Relaxed structures: MgRhCu2

One point defect at a time was put into MgRhCu2: Mg vacancy; Cu vacancy. The perfect cell has 32 atoms. Its lattice was held, and the atoms relaxed.

A neutral Mg vacancy in MgRhCu2 (P4/mmm), 32-atom cell, relaxed in r2SCAN:
{"group": "I4/mmm", "cell": {"a": 10.476, "c": 7.718}, "sites": [["Cu", "16k", 0.1256, 0.3744, 0.25], ["Cu", "16m", 0.1218, 0.1218, 0.2428], ["Mg", "2b", 0, 0, 0.5], ["Mg", "4c", 0, 0.5, 0], ["Mg", "8h", 0.2483, 0.2483, 0.5], ["Rh", "8i", 0, 0.2457, 0], ["Rh", "8j", 0, 0.2483, 0.5]]}

A neutral Mg vacancy in MgRhCu2 (P4/mmm), 32-atom cell, relaxed in PBEsol:
{"group": "I4/mmm", "cell": {"a": 10.488, "c": 7.617}, "sites": [["Cu", "16k", 0.1256, 0.3744, 0.25], ["Cu", "16m", 0.1216, 0.1216, 0.2425], ["Mg", "2b", 0, 0, 0.5], ["Mg", "4c", 0, 0.5, 0], ["Mg", "8h", 0.2483, 0.2483, 0.5], ["Rh", "8i", 0, 0.2457, 0], ["Rh", "8j", 0, 0.2483, 0.5]]}

A neutral Cu vacancy in MgRhCu2 (P4/mmm), 32-atom cell, relaxed in r2SCAN:
{"group": "Fmmm", "cell": {"a": 7.718, "b": 14.815, "c": 14.815}, "sites": [["Cu", "4a", 0, 0, 0], ["Cu", "8c", 0, 0.25, 0.25], ["Cu", "8h", 0, 0.2493, 0], ["Cu", "8i", 0, 0, 0.249], ["Cu", "16m", 0, 0.1229, 0.125], ["Cu", "16m", 0, 0.1286, 0.3749], ["Mg", "16j", 0.25, 0.25, 0.1274], ["Mg", "16n", 0.2383, 0, 0.3808], ["Rh", "16k", 0.25, 0.1222, 0.25], ["Rh", "16o", 0.2496, 0.1286, 0]]}

A neutral Cu vacancy in MgRhCu2 (P4/mmm), 32-atom cell, relaxed in PBEsol:
{"group": "Fmmm", "cell": {"a": 7.617, "b": 14.832, "c": 14.832}, "sites": [["Cu", "4b", 0, 0, 0.5], ["Cu", "8c", 0, 0.25, 0.25], ["Cu", "8h", 0, 0.249, 0.5], ["Cu", "8i", 0, 0, 0.2518], ["Cu", "16m", 0, 0.1227, 0.3752], ["Cu", "16m", 0, 0.1288, 0.1254], ["Mg", "16j", 0.25, 0.25, 0.1272], ["Mg", "16n", 0.237, 0, 0.1191], ["Rh", "16k", 0.25, 0.1223, 0.25], ["Rh", "16o", 0.2495, 0.1285, 0]]}
